Computed properties of LaNbO3 (Pm-3m)

LaNbO3 was built from BaFeO3 (Pm-3m) by replacing Fe by Nb, then replacing Ba by La.

Method
Structure relaxed by r2SCAN in the program VASP. Relaxed separately: PBEsol (GPAW) and the machine-learned potential SevenNet-l3i5.

Computing times, on virtual CPUs of a shared Intel Xeon server
Method | k-points | One run
r2SCAN (VASP) | 10×10×10 | not given
PBEsol (GPAW) | 10×10×10 | 2.1 min on 2 CPUs
TPSS (Quantum ESPRESSO) | 10×10×10 | not given
SevenNet-l3i5 | n/a | under 1 s on 1 CPU
One run is the wall time to compute the 5-atom cell from scratch, at fixed geometry with those k-points, plus any analysis of its bands, orbitals and charges, which differs between methods.

A machine-learned potential finds that this structure, once disturbed, distorts and gains at least 101 meV per atom. The density of states is a broadened average over interpolated bands, and can be 20% or more from the value at the Fermi level itself.

Properties
Formation energy (eV/atom): r2SCAN gives −3.027, PBEsol gives −2.846, SevenNet-l3i5 gives −2.649
Volume per atom (Å³): r2SCAN gives 13.28, PBEsol gives 12.95, SevenNet-l3i5 gives 13.72
Bulk modulus (GPa): r2SCAN gives 200, PBEsol gives 203
Density of states at E_F (states/eV per atom): r2SCAN gives 0.48, PBEsol gives 0.46
Shear modulus (GPa): r2SCAN gives 36, PBEsol gives 42
Highest phonon at Γ (cm⁻¹): PBEsol gives 642, SevenNet-l3i5 gives 664

It has no band gap in r2SCAN, and the states at the Fermi level are mainly Nb d and La f.

Stability
At 0 K, PBEsol finds no imaginary vibration at the zone centre, though vdW-DF-cx in the program VASP finds it unstable, with imaginary vibration at the zone centre (down to 33i cm⁻¹).

Structure
{"space_group": "Pm-3m (No. 221)", "abc_angstrom": [4.05, 4.05, 4.05], "angles": [90, 90, 90], "sites": [["O", "3c", 0, 0.5, 0.5], ["Nb", "1b", 0.5, 0.5, 0.5], ["La", "1a", 0, 0, 0]]}